Crystal record: TiNb2TaAl8 (Cm)

This crystal was derived from Ti3TaAl8 (Cm; itself made from TiAl2 by substitution) by replacing 66.7% of the Ti by Nb in an ordered pattern.

The geometry is from PBEsol (VASP, 450 eV cutoff) under symmetry constraints. Values from the machine-learned potential PET-OMAD-S follow a separate relaxation.

Computing times, on virtual CPUs of a shared server
Method | k-points | One run
PBEsol (VASP) | 6×6×5 | 3.8 min on 2 CPUs
PET-OMAD-S | n/a | under 1 s on 1 CPU
One run is the wall time to compute the 12-atom cell from scratch, at fixed geometry with those k-points, plus any analysis of its bands, orbitals and charges, which differs between methods.

The density of states is a broadened average over interpolated bands, and can be 20% or more from the value at the Fermi level itself. The k-mesh alone can make changes of about 3% in the density of states, so its trend here is hardly resolved.

Method | Formation energy (eV/atom) | Volume per atom (Å³) | Bulk modulus (GPa) | Density of states within 0.4 eV of E_F (states/eV per atom)
PBEsol | −0.342 | 15.80 | n/a | 0.44
PET-OMAD-S | −0.348 | 15.78 | 124 | n/a

It has no band gap in PBEsol, and the states at the Fermi level are mainly Nb d and Ti d.

At 0 K, PET-OMAD-S finds no imaginary vibration at the zone centre.

data_TiNb2TaAl8
_symmetry_space_group_name_H-M 'Cm'
_symmetry_Int_Tables_number 8
_cell_length_a 7.816
_cell_length_b 7.891
_cell_length_c 6.449
_cell_angle_alpha 90
_cell_angle_beta 107.61
_cell_angle_gamma 90
loop_
_atom_site_label
_atom_site_fract_x
_atom_site_fract_y
_atom_site_fract_z
Al1 0.2483 0 0.9982
Al2 0.4995 0.2507 0.9977
Al3 0.1632 0.25 0.6529
Al4 0.3379 0.2507 0.3518
Al5 0.7508 0 0.9982
Nb1 0.0759 0 0.3048
Nb2 0.5763 0 0.3045
Ti1 0.9236 0 0.694
Ta1 0.4238 0 0.6953